Relaxed structures: SrRhCoO6

One point defect at a time was put into SrRhCoO6: Co interstitial; Sr interstitial; Rh interstitial. The perfect cell has 27 atoms. Its lattice was held, and the atoms relaxed.

A neutral Co interstitial in SrRhCoO6 (P312), 27-atom cell, spin-polarized, relaxed in r2SCAN:
{"group": "R32", "cell": {"a": 8.671, "c": 16.162}, "sites": [["Co", "3a", 0, 0, 0], ["Co", "9d", 0, 0.6724, 0], ["O", "18f", 0.076, 0.5522, 0.0666], ["O", "18f", 0.0763, 0.5415, 0.394], ["O", "18f", 0.1051, 0.8891, 0.0612], ["Rh", "9d", 0, 0.3444, 0], ["Sr", "3b", 0, 0, 0.5], ["Sr", "6c", 0, 0, 0.1819]]}

A neutral Co interstitial in SrRhCoO6 (P312), 27-atom cell, spin-polarized, relaxed in PBEsol:
{"group": "R32", "cell": {"a": 8.69, "c": 15.678}, "sites": [["Co", "3a", 0, 0, 0], ["Co", "9d", 0, 0.6717, 0], ["O", "18f", 0.0747, 0.5413, 0.3956], ["O", "18f", 0.0753, 0.551, 0.0678], ["O", "18f", 0.1048, 0.8894, 0.0619], ["Rh", "9d", 0, 0.3428, 0], ["Sr", "3b", 0, 0, 0.5], ["Sr", "6c", 0, 0, 0.1839]]}

A neutral Sr interstitial in SrRhCoO6 (P312), 27-atom cell, spin-polarized, relaxed in r2SCAN:
{"group": "R32", "cell": {"a": 8.671, "c": 16.162}, "sites": [["Co", "3b", 0, 0, 0.5], ["Co", "6c", 0, 0, 0.1746], ["O", "18f", 0.0456, 0.8565, 0.239], ["O", "18f", 0.0765, 0.8748, 0.5652], ["O", "18f", 0.0978, 0.2043, 0.8913], ["Rh", "9e", 0, 0.6634, 0.5], ["Sr", "3a", 0, 0, 0], ["Sr", "9d", 0, 0.3816, 0]]}

A neutral Sr interstitial in SrRhCoO6 (P312), 27-atom cell, spin-polarized, relaxed in PBEsol:
{"group": "R32", "cell": {"a": 8.69, "c": 15.678}, "sites": [["Co", "3b", 0, 0, 0.5], ["Co", "6c", 0, 0, 0.1778], ["O", "18f", 0.0435, 0.8537, 0.2427], ["O", "18f", 0.0782, 0.8752, 0.5654], ["O", "18f", 0.0946, 0.204, 0.89], ["Rh", "9e", 0, 0.6622, 0.5], ["Sr", "3a", 0, 0, 0], ["Sr", "9d", 0, 0.3766, 0]]}

A neutral Rh interstitial in SrRhCoO6 (P312), 27-atom cell, spin-polarized, relaxed in r2SCAN:
{"group": "R32", "cell": {"a": 8.671, "c": 16.162}, "sites": [["Co", "3b", 0, 0, 0.5], ["Co", "6c", 0, 0, 0.1655], ["O", "18f", 0.0567, 0.8662, 0.2299], ["O", "18f", 0.073, 0.8742, 0.567], ["O", "18f", 0.0941, 0.1939, 0.9084], ["Rh", "3a", 0, 0, 0], ["Rh", "9e", 0, 0.6703, 0.5], ["Sr", "9d", 0, 0.3719, 0]]}

A neutral Rh interstitial in SrRhCoO6 (P312), 27-atom cell, spin-polarized, relaxed in PBEsol:
{"group": "R32", "cell": {"a": 8.69, "c": 15.678}, "sites": [["Co", "3b", 0, 0, 0.5], ["Co", "6c", 0, 0, 0.1695], ["O", "18f", 0.0539, 0.863, 0.2339], ["O", "18f", 0.074, 0.8746, 0.5678], ["O", "18f", 0.0921, 0.1932, 0.907], ["Rh", "3a", 0, 0, 0], ["Rh", "9e", 0, 0.6692, 0.5], ["Sr", "9d", 0, 0.3684, 0]]}
